Relaxed structures: Zr3Te2Se

In Zr3Te2Se, every Zr atom was replaced by Ti, Sn or Hf. Each began in the structure of Zr3Te2Se, and the atoms and the lattice relaxed within its symmetry.

Zr3Te2Se (R32), relaxed in PBEsol (VASP):
{"group": "R32", "cell": {"a": 6.367, "c": 11.323}, "sites": [["Se", "3b", 0, 0, 0.5], ["Te", "6c", 0, 0, 0.1614], ["Zr", "9d", 0, 0.653, 0]]}

Zr3Te2Se (R32), relaxed in LDA (GPAW):
{"group": "R32", "cell": {"a": 6.306, "c": 11.207}, "sites": [["Se", "3b", 0, 0, 0.5], ["Te", "6c", 0, 0, 0.1614], ["Zr", "9d", 0, 0.6533, 0]]}

Zr3Te2Se (R32), relaxed in r2SCAN (GPAW):
{"group": "R32", "cell": {"a": 6.463, "c": 11.36}, "sites": [["Se", "3a", 0, 0, 0], ["Te", "6c", 0, 0, 0.3379], ["Zr", "9e", 0, 0.6542, 0.5]]}

Zr3Te2Se (R32), relaxed in M06-SX (VASP):
{"group": "R32", "cell": {"a": 6.423, "c": 11.38}, "sites": [["Se", "3b", 0, 0, 0.5], ["Te", "6c", 0, 0, 0.1619], ["Zr", "9d", 0, 0.6542, 0]]}

Zr3Te2Se (R32), relaxed in HSE06 (VASP):
{"group": "R32", "cell": {"a": 6.414, "c": 11.326}, "sites": [["Se", "3a", 0, 0, 0], ["Te", "6c", 0, 0, 0.3381], ["Zr", "9e", 0, 0.654, 0.5]]}

Ti3Te2Se (R32), relaxed in PBEsol (VASP):
{"group": "R32", "cell": {"a": 6.124, "c": 10.618}, "sites": [["Se", "3a", 0, 0, 0], ["Te", "6c", 0, 0, 0.3385], ["Ti", "9e", 0, 0.6516, 0.5]]}

Ti3Te2Se (R32), relaxed in optPBE-vdW (VASP):
{"group": "R32", "cell": {"a": 6.268, "c": 10.785}, "sites": [["Se", "3b", 0, 0, 0.5], ["Te", "6c", 0, 0, 0.1619], ["Ti", "9d", 0, 0.6518, 0]]}

Ti3Te2Se (R32), relaxed in HSE06 (VASP):
{"group": "R32", "cell": {"a": 6.148, "c": 10.61}, "sites": [["Se", "3a", 0, 0, 0], ["Te", "6c", 0, 0, 0.3384], ["Ti", "9e", 0, 0.6516, 0.5]]}

Sn3Te2Se (R32), unstable to distortion according to a learned potential, relaxed in PBEsol (VASP):
{"group": "R32", "cell": {"a": 7.06, "c": 12.152}, "sites": [["Se", "3a", 0, 0, 0], ["Sn", "9e", 0, 0.6428, 0.5], ["Te", "6c", 0, 0, 0.3431]]}

Sn3Te2Se (R32), unstable to distortion according to a learned potential, relaxed in optPBE-vdW (VASP):
{"group": "R32", "cell": {"a": 7.332, "c": 12.345}, "sites": [["Se", "3a", 0, 0, 0], ["Sn", "9e", 0, 0.647, 0.5], ["Te", "6c", 0, 0, 0.3399]]}

Sn3Te2Se (R32), unstable to distortion according to a learned potential, relaxed in HSE06 (VASP):
{"group": "R32", "cell": {"a": 7.175, "c": 12.166}, "sites": [["Se", "3a", 0, 0, 0], ["Sn", "9e", 0, 0.6469, 0.5], ["Te", "6c", 0, 0, 0.3405]]}

Hf3Te2Se (R32), relaxed in LDA (GPAW):
{"group": "R32", "cell": {"a": 6.227, "c": 11.186}, "sites": [["Hf", "9d", 0, 0.6524, 0], ["Se", "3b", 0, 0, 0.5], ["Te", "6c", 0, 0, 0.1612]]}

Hf3Te2Se (R32), relaxed in optPBE-vdW (VASP):
{"group": "R32", "cell": {"a": 6.386, "c": 11.509}, "sites": [["Hf", "9d", 0, 0.6519, 0], ["Se", "3b", 0, 0, 0.5], ["Te", "6c", 0, 0, 0.1613]]}

Hf3Te2Se (R32), relaxed in M06-SX (VASP):
{"group": "R32", "cell": {"a": 6.302, "c": 11.31}, "sites": [["Hf", "9e", 0, 0.6536, 0.5], ["Se", "3a", 0, 0, 0], ["Te", "6c", 0, 0, 0.3381]]}

Hf3Te2Se (R32), relaxed in HSE06 (VASP):
{"group": "R32", "cell": {"a": 6.318, "c": 11.277}, "sites": [["Hf", "9d", 0, 0.6532, 0], ["Se", "3b", 0, 0, 0.5], ["Te", "6c", 0, 0, 0.1618]]}

Ti3Te2Se (R32), held on the lattice of Zr3Te2Se, relaxed in PBEsol (VASP):
{"group": "R32", "cell": {"a": 6.368, "c": 11.322}, "sites": [["Se", "3a", 0, 0, 0], ["Te", "6c", 0, 0, 0.3369], ["Ti", "9e", 0, 0.6535, 0.5]]}

Ti3Te2Se (R32), held on the lattice of Zr3Te2Se, relaxed in optPBE-vdW (VASP):
{"group": "R32", "cell": {"a": 6.492, "c": 11.502}, "sites": [["Se", "3a", 0, 0, 0], ["Te", "6c", 0, 0, 0.3365], ["Ti", "9e", 0, 0.6532, 0.5]]}

Ti3Te2Se (R32), held on the lattice of Zr3Te2Se, relaxed in r2SCAN (GPAW):
{"group": "R32", "cell": {"a": 6.463, "c": 11.363}, "sites": [["Se", "3b", 0, 0, 0.5], ["Te", "6c", 0, 0, 0.164], ["Ti", "9d", 0, 0.654, 0]]}

Ti3Te2Se (R32), held on the lattice of Zr3Te2Se, relaxed in HSE06 (VASP):
{"group": "R32", "cell": {"a": 6.414, "c": 11.327}, "sites": [["Se", "3b", 0, 0, 0.5], ["Te", "6c", 0, 0, 0.163], ["Ti", "9d", 0, 0.6526, 0]]}
